Relaxed structures: Fe4AsPCl2

In Fe4AsPCl2, the spins of the Fe atoms were started parallel, alternating in sign from one plane of Fe to the next, or absent. The atoms, the lattice and the sizes of the moments relaxed in each state.

Fe4AsPCl2 (P4mm), spins ferromagnetic, relaxed in PBE+D3(BJ) (VASP):
{"group": "P4mm", "cell": {"a": 3.437, "c": 23.057}, "sites": [["As", "1b", 0.5, 0.5, 0.1747], ["As", "1b", 0.5, 0.5, 0.4318], ["Cl", "1a", 0, 0, 0.0654], ["Cl", "1a", 0, 0, 0.3221], ["Cl", "1a", 0, 0, 0.5789], ["Cl", "1a", 0, 0, 0.8222], ["Fe", "2c", 0, 0.5, 0.2484], ["Fe", "2c", 0, 0.5, 0.5055], ["Fe", "2c", 0, 0.5, 0.7496], ["Fe", "2c", 0, 0.5, 0.9926], ["P", "1b", 0.5, 0.5, 0.685], ["P", "1b", 0.5, 0.5, 0.9278]]}

Fe4AsPCl2 (started in P4mm), spins alternating (100) planes, relaxed in PBE+D3(BJ) (VASP):
{"group": "Pmm2", "cell": {"a": 3.504, "b": 3.681, "c": 20.881}, "sites": [["As", "1d", 0.5, 0.5, 0.175], ["As", "1d", 0.5, 0.5, 0.4364], ["Cl", "1a", 0, 0, 0.0551], ["Cl", "1a", 0, 0, 0.3162], ["Cl", "1a", 0, 0, 0.5769], ["Cl", "1a", 0, 0, 0.8143], ["Fe", "1b", 0, 0.5, 0.2525], ["Fe", "1b", 0, 0.5, 0.5139], ["Fe", "1b", 0, 0.5, 0.7561], ["Fe", "1b", 0, 0.5, 0.9944], ["Fe", "1c", 0.5, 0, 0.2441], ["Fe", "1c", 0.5, 0, 0.5055], ["Fe", "1c", 0.5, 0, 0.7506], ["Fe", "1c", 0.5, 0, 0.9861], ["P", "1d", 0.5, 0.5, 0.6934], ["P", "1d", 0.5, 0.5, 0.9295]]}

Fe4AsPCl2 (P4mm), no spin, relaxed in PBE+D3(BJ) (VASP):
{"group": "P4mm", "cell": {"a": 3.6, "c": 19.973}, "sites": [["As", "1b", 0.5, 0.5, 0.179], ["As", "1b", 0.5, 0.5, 0.4363], ["Cl", "1a", 0, 0, 0.0553], ["Cl", "1a", 0, 0, 0.3126], ["Cl", "1a", 0, 0, 0.5697], ["Cl", "1a", 0, 0, 0.8123], ["Fe", "2c", 0, 0.5, 0.2521], ["Fe", "2c", 0, 0.5, 0.5094], ["Fe", "2c", 0, 0.5, 0.751], ["Fe", "2c", 0, 0.5, 0.9938], ["P", "1b", 0.5, 0.5, 0.6896], ["P", "1b", 0.5, 0.5, 0.9324]]}
